Relaxed structures: Mg2In9Ga

The amount of Sn in Mg2In9Ga was varied, by putting it in place of one In atom (site 1 of 4) in cells of 24 and 12 atoms. In each cell the atoms and the lattice relaxed.

Mg2In9Ga (P4/mmm), relaxed in HSE06:
{"group": "P4/mmm", "cell": {"a": 4.576, "c": 14.115}, "sites": [["Ga", "1a", 0, 0, 0], ["In", "1c", 0.5, 0.5, 0], ["In", "2e", 0, 0.5, 0.5], ["In", "2h", 0.5, 0.5, 0.3349], ["In", "4i", 0, 0.5, 0.1681], ["Mg", "2g", 0, 0, 0.3359]]}

Sn substituting for In (site 1 of 4) in Mg2In9Ga (P4/mmm), 5.56% Sn, relaxed in r2SCAN (doubtful: the k-mesh, or the interpolation on it, may be too coarse):
{"group": "I4/mmm", "cell": {"a": 6.505, "c": 27.66}, "sites": [["Ga", "4c", 0, 0.5, 0], ["In", "2b", 0, 0, 0.5], ["In", "4e", 0, 0, 0.1676], ["In", "4e", 0, 0, 0.3316], ["In", "8f", 0.25, 0.25, 0.25], ["In", "16m", 0.249, 0.249, 0.4156], ["Mg", "8g", 0, 0.5, 0.1679], ["Sn", "2a", 0, 0, 0]]}

Sn substituting for In (site 1 of 4) in Mg2In9Ga (P4/mmm), 5.56% Sn, relaxed in PBEsol (doubtful: the k-mesh, or the interpolation on it, may be too coarse):
{"group": "I4/mmm", "cell": {"a": 6.488, "c": 27.267}, "sites": [["Ga", "4c", 0, 0.5, 0], ["In", "2b", 0, 0, 0.5], ["In", "4e", 0, 0, 0.1669], ["In", "4e", 0, 0, 0.3323], ["In", "8f", 0.25, 0.25, 0.25], ["In", "16m", 0.2489, 0.2489, 0.4163], ["Mg", "8g", 0, 0.5, 0.1673], ["Sn", "2a", 0, 0, 0]]}

Sn substituting for In (site 1 of 4) in Mg2In9Ga (P4/mmm), 5.56% Sn, relaxed in HSE06 (doubtful: the k-mesh, or the interpolation on it, may be too coarse):
{"group": "I4/mmm", "cell": {"a": 6.56, "c": 27.654}, "sites": [["Ga", "4c", 0, 0.5, 0], ["In", "2b", 0, 0, 0.5], ["In", "4e", 0, 0, 0.167], ["In", "4e", 0, 0, 0.3321], ["In", "8f", 0.25, 0.25, 0.25], ["In", "16m", 0.2491, 0.2491, 0.4159], ["Mg", "8g", 0, 0.5, 0.1676], ["Sn", "2a", 0, 0, 0]]}

Sn substituting for In (site 1 of 4) in Mg2In9Ga (P4/mmm), 11.1% Sn, relaxed in r2SCAN:
{"group": "P4/mmm", "cell": {"a": 4.575, "c": 13.983}, "sites": [["Ga", "1a", 0, 0, 0], ["In", "2e", 0, 0.5, 0.5], ["In", "2h", 0.5, 0.5, 0.3346], ["In", "4i", 0, 0.5, 0.1688], ["Mg", "2g", 0, 0, 0.3353], ["Sn", "1c", 0.5, 0.5, 0]]}

Sn substituting for In (site 1 of 4) in Mg2In9Ga (P4/mmm), 11.1% Sn, relaxed in PBEsol:
{"group": "P4/mmm", "cell": {"a": 4.539, "c": 13.925}, "sites": [["Ga", "1a", 0, 0, 0], ["In", "2e", 0, 0.5, 0.5], ["In", "2h", 0.5, 0.5, 0.3336], ["In", "4i", 0, 0.5, 0.1681], ["Mg", "2g", 0, 0, 0.3349], ["Sn", "1c", 0.5, 0.5, 0]]}

Sn substituting for In (site 1 of 4) in Mg2In9Ga (P4/mmm), 11.1% Sn, relaxed in HSE06:
{"group": "P4/mmm", "cell": {"a": 4.596, "c": 14.064}, "sites": [["Ga", "1a", 0, 0, 0], ["In", "2e", 0, 0.5, 0.5], ["In", "2h", 0.5, 0.5, 0.3337], ["In", "4i", 0, 0.5, 0.1682], ["Mg", "2g", 0, 0, 0.335], ["Sn", "1c", 0.5, 0.5, 0]]}
